Computed properties of Hf2ZrCN2 (P3m1)

The starting structure is that of HfN (Fm-3m), with 1/3 of the N replaced by C and 1/3 of the Hf replaced by Zr in one ordered arrangement.

Method
Structure relaxed by PBEsol in the program VASP. Relaxed separately: the machine-learned potential PET-OMat-S.

Computing times, on virtual CPUs of a shared server
Method | k-points | One run
PBEsol (VASP) | 14×14×5 | not given
r2SCAN (GPAW) | 14×14×5 | 5 min on 8 CPUs
PET-OMat-S | n/a | under 1 s on 1 CPU
One run is the wall time to compute the 6-atom cell from scratch, at fixed geometry with those k-points, plus any analysis of its bands, orbitals and charges, which differs between methods.

The density of states is a broadened average over interpolated bands, and can be 20% or more from the value at the Fermi level itself. The formation energy's elemental references include diamond-cubic C.

Structure
data_Hf2ZrCN2
_symmetry_space_group_name_H-M 'P3m1'
_symmetry_Int_Tables_number 156
_cell_length_a 3.223
_cell_length_b 3.223
_cell_length_c 7.883
_cell_angle_alpha 90
_cell_angle_beta 90
_cell_angle_gamma 120
loop_
_atom_site_label
_atom_site_fract_x
_atom_site_fract_y
_atom_site_fract_z
C1 0 0 0.5049
N1 0.3333 0.6667 0.1555
N2 0.6667 0.3333 0.8393
Zr1 0.6667 0.3333 0.3352
Hf1 0 0 0.0005
Hf2 0.3333 0.6667 0.6647

Stability
At 0 K, PET-OMat-S finds no imaginary vibration in a supercell of 24 atoms.

Properties
Property | Method and value
Formation energy (eV/atom) | PBEsol gives −1.686, PET-OMat-S gives −1.577
Volume per atom (Å³) | PBEsol gives 11.82, PET-OMat-S gives 12.16
Bulk modulus (GPa) | PET-OMat-S gives 231
Density of states within 0.4 eV of E_F (states/eV per atom) | PBEsol gives 0.27

It has no band gap in PBEsol, and the states at the Fermi level are mainly Hf d and Zr d.